Relaxed structures: Pb3Zr2TiO9

Biaxial strain was applied to Pb3Zr2TiO9 in the (100) plane. Positive strain is tensile. Indices refer to the conventional cell of the ordered crystal (Amm2). The atoms and the rest of the lattice relaxed, so that the only stress is the imposed one.

Pb3Zr2TiO9 (Amm2), unstable to distortion according to a learned potential, relaxed in r2SCAN:
{"group": "Amm2", "cell": {"a": 4.058, "b": 17.422, "c": 5.922}, "sites": [["O", "2a", 0, 0, 0.5422], ["O", "4d", 0, 0.1556, 0.0632], ["O", "4e", 0.5, 0.0776, 0.7811], ["O", "4e", 0.5, 0.0822, 0.3099], ["O", "4e", 0.5, 0.2442, 0.29], ["Pb", "2a", 0, 0, 0.9489], ["Pb", "4d", 0, 0.1523, 0.4631], ["Ti", "2b", 0.5, 0, 0.5086], ["Zr", "4e", 0.5, 0.168, 0.0032]]}

Pb3Zr2TiO9 (Amm2), unstable to distortion according to a learned potential, relaxed in r2SCAN+rVV10:
{"group": "Amm2", "cell": {"a": 4.047, "b": 17.37, "c": 5.885}, "sites": [["O", "2a", 0, 0, 0.5409], ["O", "4d", 0, 0.1553, 0.0627], ["O", "4e", 0.5, 0.0774, 0.7793], ["O", "4e", 0.5, 0.0823, 0.3076], ["O", "4e", 0.5, 0.2439, 0.2903], ["Pb", "2a", 0, 0, 0.9524], ["Pb", "4d", 0, 0.1525, 0.466], ["Ti", "2b", 0.5, 0, 0.5084], ["Zr", "4e", 0.5, 0.1678, 0.0038]]}

Pb3Zr2TiO9 (Amm2), -1.5% biaxial strain in the (100) plane, relaxed in r2SCAN:
{"group": "Amm2", "cell": {"a": 4.108, "b": 17.16, "c": 5.832}, "sites": [["O", "2a", 0, 0, 0.5385], ["O", "4d", 0, 0.1564, 0.0595], ["O", "4e", 0.5, 0.0774, 0.7775], ["O", "4e", 0.5, 0.0824, 0.3048], ["O", "4e", 0.5, 0.2431, 0.2947], ["Pb", "2a", 0, 0, 0.9516], ["Pb", "4d", 0, 0.1536, 0.467], ["Ti", "2b", 0.5, 0, 0.5085], ["Zr", "4e", 0.5, 0.167, 0.0076]]}

Pb3Zr2TiO9 (Amm2), -1.5% biaxial strain in the (100) plane, relaxed in PBE:
{"group": "Amm2", "cell": {"a": 4.136, "b": 17.276, "c": 5.898}, "sites": [["O", "2a", 0, 0, 0.5388], ["O", "4d", 0, 0.157, 0.0583], ["O", "4e", 0.5, 0.078, 0.7785], ["O", "4e", 0.5, 0.0821, 0.3053], ["O", "4e", 0.5, 0.2438, 0.2945], ["Pb", "2a", 0, 0, 0.9501], ["Pb", "4d", 0, 0.154, 0.4676], ["Ti", "2b", 0.5, 0, 0.5078], ["Zr", "4e", 0.5, 0.1671, 0.008]]}

Pb3Zr2TiO9 (Amm2), -1.5% biaxial strain in the (100) plane, relaxed in r2SCAN+rVV10:
{"group": "Amm2", "cell": {"a": 4.097, "b": 17.107, "c": 5.795}, "sites": [["O", "2a", 0, 0, 0.5373], ["O", "4d", 0, 0.1563, 0.0587], ["O", "4e", 0.5, 0.0773, 0.7757], ["O", "4e", 0.5, 0.0824, 0.3023], ["O", "4e", 0.5, 0.2425, 0.2959], ["Pb", "2a", 0, 0, 0.9552], ["Pb", "4d", 0, 0.1539, 0.4696], ["Ti", "2b", 0.5, 0, 0.5082], ["Zr", "4e", 0.5, 0.1668, 0.0079]]}

Pb3Zr2TiO9 (Amm2), -3% biaxial strain in the (100) plane, relaxed in r2SCAN:
{"group": "Amm2", "cell": {"a": 4.158, "b": 16.898, "c": 5.743}, "sites": [["O", "2a", 0, 0, 0.5358], ["O", "4d", 0, 0.1578, 0.0553], ["O", "4e", 0.5, 0.0775, 0.7739], ["O", "4e", 0.5, 0.0821, 0.2992], ["O", "4e", 0.5, 0.2412, 0.3016], ["Pb", "2a", 0, 0, 0.9548], ["Pb", "4d", 0, 0.1551, 0.4703], ["Ti", "2b", 0.5, 0, 0.5083], ["Zr", "4e", 0.5, 0.1662, 0.0107]]}

Pb3Zr2TiO9 (Amm2), -3% biaxial strain in the (100) plane, relaxed in PBE:
{"group": "Amm2", "cell": {"a": 4.187, "b": 17.013, "c": 5.808}, "sites": [["O", "2a", 0, 0, 0.5361], ["O", "4d", 0, 0.1581, 0.0539], ["O", "4e", 0.5, 0.078, 0.7748], ["O", "4e", 0.5, 0.082, 0.3001], ["O", "4e", 0.5, 0.2422, 0.2998], ["Pb", "2a", 0, 0, 0.9539], ["Pb", "4d", 0, 0.1554, 0.4712], ["Ti", "2b", 0.5, 0, 0.5083], ["Zr", "4e", 0.5, 0.1663, 0.0115]]}

Pb3Zr2TiO9 (Amm2), -3% biaxial strain in the (100) plane, relaxed in r2SCAN+rVV10:
{"group": "Amm2", "cell": {"a": 4.147, "b": 16.847, "c": 5.707}, "sites": [["O", "2a", 0, 0, 0.5345], ["O", "4d", 0, 0.1581, 0.0542], ["O", "4e", 0.5, 0.0777, 0.7719], ["O", "4e", 0.5, 0.0818, 0.2959], ["O", "4e", 0.5, 0.2399, 0.3049], ["Pb", "2a", 0, 0, 0.9585], ["Pb", "4d", 0, 0.1554, 0.4729], ["Ti", "2b", 0.5, 0, 0.5075], ["Zr", "4e", 0.5, 0.1662, 0.0106]]}

Pb3Zr2TiO9 (Amm2), -4.5% biaxial strain in the (100) plane, relaxed in r2SCAN:
{"group": "Amm2", "cell": {"a": 4.208, "b": 16.637, "c": 5.655}, "sites": [["O", "2a", 0, 0, 0.5333], ["O", "4d", 0, 0.1598, 0.0505], ["O", "4e", 0.5, 0.0784, 0.7692], ["O", "4e", 0.5, 0.0809, 0.2909], ["O", "4e", 0.5, 0.2374, 0.3136], ["Pb", "2a", 0, 0, 0.9592], ["Pb", "4d", 0, 0.1564, 0.4739], ["Ti", "2b", 0.5, 0, 0.5074], ["Zr", "4e", 0.5, 0.1659, 0.0126]]}

Pb3Zr2TiO9 (Amm2), -4.5% biaxial strain in the (100) plane, relaxed in PBE:
{"group": "Amm2", "cell": {"a": 4.239, "b": 16.75, "c": 5.718}, "sites": [["O", "2a", 0, 0, 0.5339], ["O", "4d", 0, 0.1599, 0.0488], ["O", "4e", 0.5, 0.0786, 0.7702], ["O", "4e", 0.5, 0.081, 0.2928], ["O", "4e", 0.5, 0.239, 0.3099], ["Pb", "2a", 0, 0, 0.9585], ["Pb", "4d", 0, 0.1567, 0.4748], ["Ti", "2b", 0.5, 0, 0.5081], ["Zr", "4e", 0.5, 0.1658, 0.0137]]}

Pb3Zr2TiO9 (Amm2), -4.5% biaxial strain in the (100) plane, relaxed in r2SCAN+rVV10:
{"group": "Amm2", "cell": {"a": 4.197, "b": 16.586, "c": 5.619}, "sites": [["O", "2a", 0, 0, 0.5318], ["O", "4d", 0, 0.1604, 0.0489], ["O", "4e", 0.5, 0.0789, 0.7662], ["O", "4e", 0.5, 0.08, 0.2858], ["O", "4e", 0.5, 0.2354, 0.319], ["Pb", "2a", 0, 0, 0.9642], ["Pb", "4d", 0, 0.1565, 0.477], ["Ti", "2b", 0.5, 0, 0.5066], ["Zr", "4e", 0.5, 0.1661, 0.0123]]}

Pb3Zr2TiO9 (Amm2), -4.5% biaxial strain in the (100) plane, other dimensions held, relaxed in r2SCAN:
{"group": "Amm2", "cell": {"a": 4.058, "b": 16.637, "c": 5.655}, "sites": [["O", "2a", 0, 0, 0.5323], ["O", "4d", 0, 0.1584, 0.0555], ["O", "4e", 0.5, 0.0783, 0.7675], ["O", "4e", 0.5, 0.081, 0.2893], ["O", "4e", 0.5, 0.2377, 0.3091], ["Pb", "2a", 0, 0, 0.9665], ["Pb", "4d", 0, 0.1561, 0.4785], ["Ti", "2b", 0.5, 0, 0.5052], ["Zr", "4e", 0.5, 0.1663, 0.0086]]}

Pb3Zr2TiO9 (Amm2), -4.5% biaxial strain in the (100) plane, other dimensions held, relaxed in PBE:
{"group": "Amm2", "cell": {"a": 4.087, "b": 16.75, "c": 5.718}, "sites": [["O", "2a", 0, 0, 0.5332], ["O", "4d", 0, 0.1585, 0.0534], ["O", "4e", 0.5, 0.0787, 0.7681], ["O", "4e", 0.5, 0.0811, 0.2908], ["O", "4e", 0.5, 0.2393, 0.3056], ["Pb", "2a", 0, 0, 0.9659], ["Pb", "4d", 0, 0.1565, 0.4801], ["Ti", "2b", 0.5, 0, 0.5058], ["Zr", "4e", 0.5, 0.1661, 0.0101]]}

Pb3Zr2TiO9 (Amm2), -4.5% biaxial strain in the (100) plane, other dimensions held, relaxed in r2SCAN+rVV10:
{"group": "Amm2", "cell": {"a": 4.048, "b": 16.586, "c": 5.619}, "sites": [["O", "2a", 0, 0, 0.5304], ["O", "4d", 0, 0.159, 0.0547], ["O", "4e", 0.5, 0.0788, 0.7648], ["O", "4e", 0.5, 0.0802, 0.2844], ["O", "4e", 0.5, 0.2358, 0.3143], ["Pb", "2a", 0, 0, 0.9717], ["Pb", "4d", 0, 0.1562, 0.481], ["Ti", "2b", 0.5, 0, 0.5044], ["Zr", "4e", 0.5, 0.1664, 0.008]]}
